Relaxed structures: Sc3Ga2N5

Films of Sc3Ga2N5 with (110) faces were cut to different thicknesses. Each has the bulk's composition, and bare surfaces. Indices refer to the conventional cell of the ordered crystal (I4/mmm). On the cubic axes of the simpler crystal in which Sc and Ga aren't told apart, (110) is of the type {100}. The in-plane lattice was held at the bulk's, and all atoms relaxed.

The (110) surface of Sc3Ga2N5 (I4/mmm), 4.4 Å film, relaxed in PBEsol (Quantum ESPRESSO):
20
Lattice="4.3941 0 0 -2.197 10.9487 0 0 0 15.2003" pbc="T T F"
Sc 2.197 0 6.499
N 2.197 2.181 6.518
N 0 4.346 6.543
Sc 2.197 4.339 6.515
Sc 0 6.609 6.515
N 2.197 6.603 6.543
N 0 8.768 6.518
N 0 0 6.559
Ga 0 2.187 6.662
Ga 2.197 8.761 6.662
Ga 2.197 2.187 8.538
Ga 0 8.761 8.538
N 2.197 0 8.641
Sc 0 0 8.701
N 0 2.181 8.683
Sc 0 4.339 8.685
N 2.197 4.346 8.658
N 0 6.603 8.658
Sc 2.197 6.609 8.685
N 2.197 8.768 8.683

The (110) surface of Sc3Ga2N5 (I4/mmm), 6.6 Å film, relaxed in PBEsol (Quantum ESPRESSO):
30
Lattice="4.3941 0 0 -2.197 10.9487 0 0 0 17.4005" pbc="T T F"
N 0 0 6.511
Sc 2.197 0 6.525
N 0 4.331 6.501
Sc 2.197 4.332 6.525
Sc 0 6.617 6.525
N 2.197 6.618 6.501
N 2.197 2.181 6.633
N 0 8.768 6.633
Ga 0 2.197 6.664
Ga 2.197 8.752 6.664
Sc 0 0 8.7
N 2.197 0 8.7
N 0 2.182 8.7
Ga 2.197 2.17 8.7
Sc 0 4.353 8.7
N 2.197 4.392 8.7
N 0 6.557 8.7
Sc 2.197 6.596 8.7
Ga 0 8.779 8.7
N 2.197 8.767 8.7
Ga 0 2.197 10.736
Ga 2.197 8.752 10.736
N 2.197 2.181 10.768
N 0 8.768 10.768
N 0 0 10.89
Sc 2.197 0 10.876
N 0 4.331 10.9
Sc 2.197 4.332 10.876
Sc 0 6.617 10.876
N 2.197 6.618 10.9

The (110) surface of Sc3Ga2N5 (I4/mmm), 8.8 Å film, relaxed in PBEsol (Quantum ESPRESSO):
40
Lattice="4.3941 0 0 -2.197 10.9487 0 0 0 19.6008" pbc="T T F"
N 0 0 6.533
Sc 2.197 0 6.523
N 0 4.324 6.508
Sc 2.197 4.329 6.517
Sc 0 6.62 6.517
N 2.197 6.624 6.508
N 2.197 2.177 6.637
N 0 8.771 6.637
Ga 0 2.193 6.693
Ga 2.197 8.756 6.693
Sc 0 0 8.717
N 2.197 0 8.685
Ga 2.197 2.181 8.7
Sc 0 4.349 8.704
N 2.197 4.374 8.677
N 0 6.575 8.677
Sc 2.197 6.6 8.704
Ga 0 8.767 8.7
N 0 2.186 8.757
N 2.197 8.763 8.757
N 2.197 2.186 10.844
N 0 8.763 10.844
N 0 0 10.916
Sc 2.197 0 10.884
Ga 0 2.181 10.901
Sc 2.197 4.349 10.896
N 0 4.374 10.924
Sc 0 6.6 10.896
N 2.197 6.575 10.924
Ga 2.197 8.767 10.901
Ga 2.197 2.193 12.907
Ga 0 8.756 12.907
N 0 2.177 12.964
N 2.197 8.771 12.964
Sc 0 0 13.077
N 2.197 0 13.067
Sc 0 4.329 13.084
N 2.197 4.324 13.092
N 0 6.624 13.092
Sc 2.197 6.62 13.084
